Crystal record: MoWMn2Co4P4 (Pm)

This crystal was derived from WMnCo2P2 (Pmn21; itself made from CoWP by substitution) by replacing 50% of the W by Mo in an ordered pattern.

How was it computed?
The geometry is from PBEsol (420 eV cutoff) under symmetry constraints. Single-point runs followed with r2SCAN. Values from the machine-learned potential SevenNet-l3i5 follow a separate relaxation.

Computing times, on virtual CPUs of a shared Intel Xeon (Granite Rapids) server
Method | k-points | One run
PBEsol | 10×6×5 | 2.1 min on 12 CPUs
r2SCAN | 10×6×5 | 4.7 min on 6 CPUs
SevenNet-l3i5 | n/a | under 1 s on 1 CPU
One run is the wall time to compute the 12-atom cell from scratch, at fixed geometry with those k-points, plus any analysis of its bands, orbitals and charges, which differs between methods.

The formation energy's elemental references include antiferromagnetic fcc Mn and orthorhombic P. Bulk MoWMn2Co4P4 was computed with parallel spins. At its relaxed geometry under PBEsol, the lower of two antiparallel starts ends about 60 meV per magnetic atom higher, and no other order was tried. The k-mesh alone can make changes of about 3% in the density of states, so its trend here is hardly resolved.

Where are the atoms?
The crystal is monoclinic (Pm). Its primitive cell in POSCAR format:
MoWMn2Co4P4
1.0
3.5399 0 0
0 5.7944 -0.0005
0 -0.0006 6.6567
P Mn Co Mo W
4 2 4 1 1
Direct
0.5 0.5229 0.876
0.5 0.0124 0.6227
0 0.9858 0.1253
0 0.4785 0.3755
0.5 0.2805 0.1699
0 0.7192 0.6693
0.5 0.8922 0.9357
0.5 0.3936 0.5631
0 0.6048 0.0615
0 0.1098 0.4381
0.5 0.7755 0.3311
0 0.2248 0.832

What does the calculation predict?
Method | Formation energy (eV/atom) | Spin moment per atom (μB) | Volume per atom (Å³) | Bulk modulus (GPa)
PBEsol | −0.653 | 0.52 | 11.38 | n/a
SevenNet-l3i5 | −0.615 | n/a | 11.74 | 208
r2SCAN | n/a | 0.76 | n/a | n/a

It has no band gap in PBEsol, and the states at the Fermi level are mainly Co d and Mn d.

What is known of its stability?
At 0 K, SevenNet-l3i5 finds no imaginary vibration in a supercell of 24 atoms.